Relaxed structures: Mg12In3Bi

In Mg12In3Bi, one Mg atom in 24 (site 1 of 5) was replaced by Cu, Zn or Pb. All runs used one cell of 32 atoms, in which the atoms and the lattice relaxed.

Mg12In3Bi (P4/mmm), relaxed in r2SCAN:
{"group": "P4/mmm", "cell": {"a": 4.475, "c": 18.058}, "sites": [["Bi", "1d", 0.5, 0.5, 0.5], ["In", "1c", 0.5, 0.5, 0], ["In", "2h", 0.5, 0.5, 0.2466], ["Mg", "1a", 0, 0, 0], ["Mg", "1b", 0, 0, 0.5], ["Mg", "2g", 0, 0, 0.2456], ["Mg", "4i", 0, 0.5, 0.123], ["Mg", "4i", 0, 0.5, 0.3671]]}

Mg12In3Bi (P4/mmm), relaxed in PBEsol:
{"group": "P4/mmm", "cell": {"a": 4.473, "c": 17.96}, "sites": [["Bi", "1d", 0.5, 0.5, 0.5], ["In", "1c", 0.5, 0.5, 0], ["In", "2h", 0.5, 0.5, 0.2463], ["Mg", "1a", 0, 0, 0], ["Mg", "1b", 0, 0, 0.5], ["Mg", "2g", 0, 0, 0.2456], ["Mg", "4i", 0, 0.5, 0.123], ["Mg", "4i", 0, 0.5, 0.3674]]}

Mg12In3Bi (P4/mmm), relaxed in HSE06:
{"group": "P4/mmm", "cell": {"a": 4.495, "c": 18.127}, "sites": [["Bi", "1d", 0.5, 0.5, 0.5], ["In", "1c", 0.5, 0.5, 0], ["In", "2h", 0.5, 0.5, 0.2467], ["Mg", "1a", 0, 0, 0], ["Mg", "1b", 0, 0, 0.5], ["Mg", "2g", 0, 0, 0.2459], ["Mg", "4i", 0, 0.5, 0.123], ["Mg", "4i", 0, 0.5, 0.3675]]}

Cu substituting for Mg (site 1 of 5) in Mg12In3Bi (P4/mmm), 1 in 24, relaxed in r2SCAN:
{"group": "I4/mmm", "cell": {"a": 6.336, "c": 35.376}, "sites": [["Bi", "4d", 0, 0.5, 0.25], ["Cu", "2a", 0, 0, 0], ["In", "4c", 0, 0.5, 0], ["In", "8g", 0, 0.5, 0.1209], ["Mg", "2b", 0, 0, 0.5], ["Mg", "4e", 0, 0, 0.1218], ["Mg", "4e", 0, 0, 0.2497], ["Mg", "4e", 0, 0, 0.3808], ["Mg", "16m", 0.2425, 0.2425, 0.0576], ["Mg", "16m", 0.2486, 0.2486, 0.3176]]}

Cu substituting for Mg (site 1 of 5) in Mg12In3Bi (P4/mmm), 1 in 24, relaxed in PBEsol:
{"group": "I4/mmm", "cell": {"a": 6.324, "c": 35.246}, "sites": [["Bi", "4d", 0, 0.5, 0.25], ["Cu", "2a", 0, 0, 0], ["In", "4c", 0, 0.5, 0], ["In", "8g", 0, 0.5, 0.1207], ["Mg", "2b", 0, 0, 0.5], ["Mg", "4e", 0, 0, 0.1218], ["Mg", "4e", 0, 0, 0.2497], ["Mg", "4e", 0, 0, 0.381], ["Mg", "16m", 0.2421, 0.2421, 0.0575], ["Mg", "16m", 0.2484, 0.2484, 0.3174]]}

Cu substituting for Mg (site 1 of 5) in Mg12In3Bi (P4/mmm), 1 in 24, relaxed in HSE06:
{"group": "I4/mmm", "cell": {"a": 6.361, "c": 35.601}, "sites": [["Bi", "4d", 0, 0.5, 0.25], ["Cu", "2a", 0, 0, 0], ["In", "4c", 0, 0.5, 0], ["In", "8g", 0, 0.5, 0.1212], ["Mg", "2b", 0, 0, 0.5], ["Mg", "4e", 0, 0, 0.1221], ["Mg", "4e", 0, 0, 0.2498], ["Mg", "4e", 0, 0, 0.3803], ["Mg", "16m", 0.2434, 0.2434, 0.058], ["Mg", "16m", 0.2487, 0.2487, 0.3172]]}

Zn substituting for Mg (site 1 of 5) in Mg12In3Bi (P4/mmm), 1 in 24, relaxed in r2SCAN:
{"group": "I4/mmm", "cell": {"a": 6.321, "c": 35.826}, "sites": [["Bi", "4d", 0, 0.5, 0.25], ["In", "4c", 0, 0.5, 0], ["In", "8g", 0, 0.5, 0.1219], ["Mg", "2b", 0, 0, 0.5], ["Mg", "4e", 0, 0, 0.1223], ["Mg", "4e", 0, 0, 0.2499], ["Mg", "4e", 0, 0, 0.3791], ["Mg", "16m", 0.2462, 0.2462, 0.0594], ["Mg", "16m", 0.2492, 0.2492, 0.317], ["Zn", "2a", 0, 0, 0]]}

Zn substituting for Mg (site 1 of 5) in Mg12In3Bi (P4/mmm), 1 in 24, relaxed in PBEsol:
{"group": "I4/mmm", "cell": {"a": 6.317, "c": 35.625}, "sites": [["Bi", "4d", 0, 0.5, 0.25], ["In", "4c", 0, 0.5, 0], ["In", "8g", 0, 0.5, 0.1217], ["Mg", "2b", 0, 0, 0.5], ["Mg", "4e", 0, 0, 0.1223], ["Mg", "4e", 0, 0, 0.2499], ["Mg", "4e", 0, 0, 0.3791], ["Mg", "16m", 0.2459, 0.2459, 0.0594], ["Mg", "16m", 0.2491, 0.2491, 0.3169], ["Zn", "2a", 0, 0, 0]]}

Zn substituting for Mg (site 1 of 5) in Mg12In3Bi (P4/mmm), 1 in 24, relaxed in HSE06:
{"group": "I4/mmm", "cell": {"a": 6.347, "c": 36.025}, "sites": [["Bi", "4d", 0, 0.5, 0.25], ["In", "4c", 0, 0.5, 0], ["In", "8g", 0, 0.5, 0.1221], ["Mg", "2b", 0, 0, 0.5], ["Mg", "4e", 0, 0, 0.1225], ["Mg", "4e", 0, 0, 0.25], ["Mg", "4e", 0, 0, 0.3786], ["Mg", "16m", 0.247, 0.247, 0.0598], ["Mg", "16m", 0.2493, 0.2493, 0.3167], ["Zn", "2a", 0, 0, 0]]}

Pb substituting for Mg (site 1 of 5) in Mg12In3Bi (P4/mmm), 1 in 24, relaxed in r2SCAN:
{"group": "I4/mmm", "cell": {"a": 6.396, "c": 35.843}, "sites": [["Bi", "4d", 0, 0.5, 0.25], ["In", "4c", 0, 0.5, 0], ["In", "8g", 0, 0.5, 0.1231], ["Mg", "2b", 0, 0, 0.5], ["Mg", "4e", 0, 0, 0.1231], ["Mg", "4e", 0, 0, 0.2502], ["Mg", "4e", 0, 0, 0.3762], ["Mg", "16m", 0.2479, 0.2479, 0.438], ["Mg", "16m", 0.2499, 0.2499, 0.3162], ["Pb", "2a", 0, 0, 0]]}

Pb substituting for Mg (site 1 of 5) in Mg12In3Bi (P4/mmm), 1 in 24, relaxed in PBEsol:
{"group": "I4/mmm", "cell": {"a": 6.385, "c": 35.738}, "sites": [["Bi", "4d", 0, 0.5, 0.25], ["In", "4c", 0, 0.5, 0], ["In", "8g", 0, 0.5, 0.123], ["Mg", "2b", 0, 0, 0.5], ["Mg", "4e", 0, 0, 0.123], ["Mg", "4e", 0, 0, 0.2502], ["Mg", "4e", 0, 0, 0.3761], ["Mg", "16m", 0.2478, 0.2478, 0.438], ["Mg", "16m", 0.2499, 0.2499, 0.184], ["Pb", "2a", 0, 0, 0]]}

Pb substituting for Mg (site 1 of 5) in Mg12In3Bi (P4/mmm), 1 in 24, relaxed in HSE06:
{"group": "I4/mmm", "cell": {"a": 6.421, "c": 35.992}, "sites": [["Bi", "4d", 0, 0.5, 0.25], ["In", "4c", 0, 0.5, 0], ["In", "8g", 0, 0.5, 0.1231], ["Mg", "2b", 0, 0, 0.5], ["Mg", "4e", 0, 0, 0.1232], ["Mg", "4e", 0, 0, 0.2501], ["Mg", "4e", 0, 0, 0.376], ["Mg", "16m", 0.2477, 0.2477, 0.4381], ["Mg", "16m", 0.2499, 0.2499, 0.316], ["Pb", "2a", 0, 0, 0]]}
